Computed properties of Y2Co2In (P4/mbm)

This crystal was derived from Y2Cu2In (P4/mbm) by replacing Cu by Co.

PBEsol: plane-wave DFT (our DFT code), gave the structure
HSE06: hybrid DFT (our DFT code), at the PBEsol geometry
PET-OMat-S: machine-learned potential, relaxed for itself

Computing times, on virtual CPUs of a shared AMD EPYC server
Method | k-points | One run
PBEsol (our DFT code) | 4×4×8 | 77 s on 1 CPU
r2SCAN (GPAW) | 4×4×8 | not given
HSE06 (our DFT code) | 4×4×8 | 2.6 min on 8 CPUs
PET-OMat-S | n/a | under 1 s on 1 CPU
One run is the wall time to compute the 10-atom cell from scratch, at fixed geometry with those k-points, plus any analysis of its bands, orbitals and charges, which differs between methods.

HSE06 tends to make a metal's bands too wide and its moments too large, so a GGA is often nearer to measurement. The density of states is a broadened average over interpolated bands, and can be 20% or more from the value at the Fermi level itself. Bulk Y2Co2In was computed with parallel spins. At its relaxed geometry under PBEsol, one antiparallel start ends within 15 meV per magnetic atom, so the true order is left open.

data_Y2Co2In
_symmetry_space_group_name_H-M 'P4/mbm'
_symmetry_Int_Tables_number 127
_cell_length_a 6.982
_cell_length_b 6.982
_cell_length_c 3.912
_cell_angle_alpha 90
_cell_angle_beta 90
_cell_angle_gamma 90
loop_
_atom_site_label
_atom_site_fract_x
_atom_site_fract_y
_atom_site_fract_z
Co1 0.1121 0.3879 0.5
Y1 0.3203 0.1797 0
In1 0 0 0.5

Property | Method and value
Formation energy (eV/atom) | PBEsol gives −0.292, PET-OMat-S gives −0.295
Spin moment per atom (μB) | PBEsol gives 0.14, HSE06 gives 0.41
Volume per atom (Å³) | PBEsol gives 19.07, PET-OMat-S gives 20.00
Bulk modulus (GPa) | PBEsol gives 92, PET-OMat-S gives 77
Density of states at E_F (states/eV per atom) | PBEsol gives 0.86, HSE06 gives 0.49

It has no band gap in PBEsol, and the states at the Fermi level are mainly Co d. It has none in HSE06 either. With 5×5×11 k-points in place of 4×4×8, PBEsol gives a spin moment per atom of 0.10 μB. r2SCAN-L in the program VASP has no result, as it failed a test of convergence.

At 0 K, PBEsol finds no imaginary vibration at the zone centre.